Relaxed structures: Si

Shear strain was applied to pure Si between [010] and [001]. The strain is the decrease of the right angle between them, in hundredths of a radian. Only the atoms relaxed in the strained cells.

Si (Cmcm), +1.12% shear strain between [010] and [001], relaxed in HSE06 (our DFT code):
{"group": "C2/m", "cell": {"a": 10.692, "b": 3.829, "c": 12.686, "beta": 90.64}, "sites": [["Si", "4i", 0.0277, 0, 0.4098], ["Si", "4i", 0.0294, 0, 0.0907], ["Si", "4i", 0.0702, 0.5, 0.8427], ["Si", "4i", 0.0726, 0.5, 0.6572], ["Si", "4i", 0.2423, 0, 0.4452], ["Si", "4i", 0.2432, 0, 0.0546]]}

Si (Cmcm), +1.12% shear strain between [010] and [001], relaxed in PBEsol (our DFT code):
{"group": "C2/m", "cell": {"a": 10.695, "b": 3.825, "c": 12.653, "beta": 90.64}, "sites": [["Si", "4i", 0.0279, 0, 0.4096], ["Si", "4i", 0.0297, 0, 0.0908], ["Si", "4i", 0.07, 0.5, 0.8428], ["Si", "4i", 0.0724, 0.5, 0.6572], ["Si", "4i", 0.2426, 0, 0.445], ["Si", "4i", 0.2434, 0, 0.0548]]}

Si (Cmcm), +1.12% shear strain between [010] and [001], relaxed in r2SCAN (our DFT code):
{"group": "C2/m", "cell": {"a": 10.717, "b": 3.832, "c": 12.685, "beta": 90.64}, "sites": [["Si", "4i", 0.0278, 0, 0.4096], ["Si", "4i", 0.0296, 0, 0.0908], ["Si", "4i", 0.0701, 0.5, 0.8427], ["Si", "4i", 0.0725, 0.5, 0.6573], ["Si", "4i", 0.2423, 0, 0.445], ["Si", "4i", 0.2432, 0, 0.0548]]}

Si (Cmcm), +1.12% shear strain between [010] and [001], relaxed in r2SCAN+rVV10 (our DFT code):
{"group": "C2/m", "cell": {"a": 10.709, "b": 3.824, "c": 12.653, "beta": 90.64}, "sites": [["Si", "4i", 0.0279, 0, 0.4095], ["Si", "4i", 0.0297, 0, 0.091], ["Si", "4i", 0.0701, 0.5, 0.8427], ["Si", "4i", 0.0725, 0.5, 0.6573], ["Si", "4i", 0.2422, 0, 0.4448], ["Si", "4i", 0.2432, 0, 0.055]]}

Si (Cmcm), +2.25% shear strain between [010] and [001], relaxed in HSE06 (our DFT code):
{"group": "C2/m", "cell": {"a": 10.693, "b": 3.829, "c": 12.686, "beta": 91.29}, "sites": [["Si", "4i", 0.0268, 0, 0.41], ["Si", "4i", 0.0303, 0, 0.0909], ["Si", "4i", 0.069, 0.5, 0.8427], ["Si", "4i", 0.0737, 0.5, 0.6573], ["Si", "4i", 0.2419, 0, 0.445], ["Si", "4i", 0.2436, 0, 0.0545]]}

Si (Cmcm), +2.25% shear strain between [010] and [001], relaxed in PBEsol (our DFT code):
{"group": "C2/m", "cell": {"a": 10.695, "b": 3.825, "c": 12.653, "beta": 91.29}, "sites": [["Si", "4i", 0.0271, 0, 0.4098], ["Si", "4i", 0.0306, 0, 0.0911], ["Si", "4i", 0.0687, 0.5, 0.8427], ["Si", "4i", 0.0736, 0.5, 0.6572], ["Si", "4i", 0.2422, 0, 0.4449], ["Si", "4i", 0.2439, 0, 0.0546]]}

Si (Cmcm), +2.25% shear strain between [010] and [001], relaxed in r2SCAN (our DFT code):
{"group": "C2/m", "cell": {"a": 10.718, "b": 3.832, "c": 12.685, "beta": 91.29}, "sites": [["Si", "4i", 0.0269, 0, 0.4098], ["Si", "4i", 0.0305, 0, 0.091], ["Si", "4i", 0.0688, 0.5, 0.8427], ["Si", "4i", 0.0737, 0.5, 0.6573], ["Si", "4i", 0.2418, 0, 0.4448], ["Si", "4i", 0.2436, 0, 0.0547]]}

Si (Cmcm), +2.25% shear strain between [010] and [001], relaxed in r2SCAN+rVV10 (our DFT code):
{"group": "C2/m", "cell": {"a": 10.709, "b": 3.824, "c": 12.654, "beta": 91.29}, "sites": [["Si", "4i", 0.027, 0, 0.4097], ["Si", "4i", 0.0307, 0, 0.0912], ["Si", "4i", 0.0688, 0.5, 0.8426], ["Si", "4i", 0.0738, 0.5, 0.6573], ["Si", "4i", 0.2418, 0, 0.4446], ["Si", "4i", 0.2437, 0, 0.0549]]}

Si (Cmcm), +3.38% shear strain between [010] and [001], relaxed in HSE06 (our DFT code):
{"group": "C2/m", "cell": {"a": 10.694, "b": 3.829, "c": 12.687, "beta": 91.94}, "sites": [["Si", "4i", 0.0259, 0, 0.4102], ["Si", "4i", 0.0312, 0, 0.0911], ["Si", "4i", 0.0677, 0.5, 0.8426], ["Si", "4i", 0.0749, 0.5, 0.6573], ["Si", "4i", 0.2415, 0, 0.4449], ["Si", "4i", 0.244, 0, 0.0544]]}

Si (Cmcm), +3.38% shear strain between [010] and [001], relaxed in PBEsol (our DFT code):
{"group": "C2/m", "cell": {"a": 10.696, "b": 3.825, "c": 12.654, "beta": 91.94}, "sites": [["Si", "4i", 0.0262, 0, 0.41], ["Si", "4i", 0.0315, 0, 0.0913], ["Si", "4i", 0.0675, 0.5, 0.8427], ["Si", "4i", 0.0748, 0.5, 0.6573], ["Si", "4i", 0.2417, 0, 0.4447], ["Si", "4i", 0.2443, 0, 0.0545]]}

Si (Cmcm), +3.38% shear strain between [010] and [001], relaxed in r2SCAN (our DFT code):
{"group": "C2/m", "cell": {"a": 10.718, "b": 3.832, "c": 12.686, "beta": 91.94}, "sites": [["Si", "4i", 0.0261, 0, 0.41], ["Si", "4i", 0.0314, 0, 0.0913], ["Si", "4i", 0.0676, 0.5, 0.8426], ["Si", "4i", 0.0748, 0.5, 0.6573], ["Si", "4i", 0.2413, 0, 0.4447], ["Si", "4i", 0.2441, 0, 0.0546]]}

Si (Cmcm), +3.38% shear strain between [010] and [001], relaxed in LDA (GPAW):
{"group": "C2/m", "cell": {"a": 10.649, "b": 3.805, "c": 12.584, "beta": 91.94}, "sites": [["Si", "4i", 0.0263, 0, 0.4099], ["Si", "4i", 0.0316, 0, 0.0914], ["Si", "4i", 0.0674, 0.5, 0.8426], ["Si", "4i", 0.0749, 0.5, 0.6573], ["Si", "4i", 0.2417, 0, 0.4446], ["Si", "4i", 0.2443, 0, 0.0546]]}

Si (Cmcm), +3.38% shear strain between [010] and [001], relaxed in r2SCAN+rVV10 (our DFT code):
{"group": "C2/m", "cell": {"a": 10.71, "b": 3.824, "c": 12.655, "beta": 91.94}, "sites": [["Si", "4i", 0.0261, 0, 0.4099], ["Si", "4i", 0.0316, 0, 0.0915], ["Si", "4i", 0.0675, 0.5, 0.8426], ["Si", "4i", 0.075, 0.5, 0.6574], ["Si", "4i", 0.2413, 0, 0.4445], ["Si", "4i", 0.2441, 0, 0.0548]]}
